Relaxed structures: ScZr2Co

Films of ScZr2Co were cut with (001), (100) or (110) faces. Each has the bulk's composition, and bare surfaces. Indices refer to the conventional cell of the ordered crystal (Pnma). The in-plane lattice was held at the bulk's, and all atoms relaxed.

The (001) surface of ScZr2Co (Pnma), 8.5 Å film, relaxed in r2SCAN:
24
Lattice="6.1998 0 0 0 9.0819 0 0 0 20.6109" pbc="T T F"
Co 2.429 2.27 6.842
Sc 6.08 6.811 6.973
Zr 4.197 0.662 7.065
Zr 4.197 3.879 7.065
Zr 1.073 0.518 7.939
Zr 1.073 4.023 7.939
Sc 2.963 6.811 8.209
Co 5.508 2.27 8.394
Co 0.733 6.811 9.264
Sc 3.18 2.27 9.689
Zr 5.089 5.096 9.841
Zr 5.089 8.527 9.841
Zr 1.989 5.096 10.77
Zr 1.989 8.527 10.77
Sc 0.08 2.27 10.921
Co 3.833 6.811 11.347
Co 2.408 2.27 12.217
Sc 6.063 6.811 12.402
Zr 4.173 0.518 12.672
Zr 4.173 4.023 12.672
Zr 1.097 0.662 13.546
Zr 1.097 3.879 13.546
Sc 2.98 6.811 13.638
Co 5.529 2.27 13.769

The (001) surface of ScZr2Co (Pnma), 8.5 Å film, relaxed in PBEsol:
24
Lattice="6.153 0 0 0 8.9165 0 0 0 20.6109" pbc="T T F"
Co 2.395 2.229 6.809
Sc 6.032 6.687 7.02
Zr 4.177 0.627 7.091
Zr 4.177 3.831 7.091
Zr 1.085 0.512 7.993
Zr 1.085 3.946 7.993
Sc 2.937 6.687 8.23
Co 5.451 2.229 8.439
Co 0.728 6.687 9.296
Sc 3.168 2.229 9.688
Zr 5.031 4.99 9.817
Zr 5.031 8.384 9.817
Zr 1.955 4.99 10.794
Zr 1.955 8.384 10.794
Sc 0.091 2.229 10.923
Co 3.804 6.687 11.314
Co 2.375 2.229 12.172
Sc 6.013 6.687 12.381
Zr 4.161 0.512 12.618
Zr 4.161 3.946 12.618
Zr 1.1 0.627 13.52
Zr 1.1 3.831 13.52
Sc 2.955 6.687 13.591
Co 5.472 2.229 13.801

The (110) surface of ScZr2Co (Pnma), 7.6 Å film, relaxed in r2SCAN:
24
Lattice="5.7396 0 0 0 10.9962 0 0 0 19.4326" pbc="T T F"
Co 0.406 0.955 6.792
Zr 2.108 2.651 6.761
Sc 0.958 5.818 7.073
Zr 3.692 7.548 7.284
Zr 0.979 9.156 7.281
Sc 3.726 10.91 7.359
Co 3.251 5.173 7.645
Zr 4.871 3.063 7.757
Zr 0.874 0.817 9.128
Co 2.354 9.727 9.182
Sc 2.004 4.019 9.584
Zr 4.753 5.823 9.692
Zr 1.884 7.301 9.741
Sc 4.874 9.105 9.848
Zr 3.744 1.311 10.304
Co 5.224 3.397 10.251
Zr 2.001 10.062 11.675
Co 0.382 7.952 11.788
Sc 0.856 2.214 12.073
Zr 0.823 5.577 12.148
Zr 3.848 3.969 12.151
Sc 3.828 7.307 12.36
Co 3.276 1.173 12.641
Zr 4.978 10.473 12.671

The (110) surface of ScZr2Co (Pnma), 7.6 Å film, relaxed in PBEsol:
24
Lattice="5.6715 0 0 0 10.8334 0 0 0 19.4326" pbc="T T F"
Co 0.439 0.873 6.809
Zr 2.077 2.628 6.815
Sc 0.939 5.733 7.082
Zr 3.672 7.476 7.329
Zr 0.925 8.992 7.302
Sc 3.674 10.762 7.35
Co 3.227 5.102 7.653
Zr 4.828 3.01 7.766
Zr 0.836 0.818 9.155
Co 2.318 9.602 9.175
Sc 1.969 3.949 9.583
Zr 4.716 5.746 9.695
Zr 1.881 7.184 9.738
Sc 4.804 8.981 9.849
Zr 3.672 1.279 10.278
Co 5.154 3.328 10.258
Zr 1.992 9.92 11.667
Co 0.392 7.828 11.78
Sc 0.838 2.169 12.082
Zr 3.761 3.938 12.13
Zr 0.836 5.454 12.103
Sc 3.775 7.197 12.35
Co 3.275 1.224 12.624
Zr 4.912 10.302 12.618
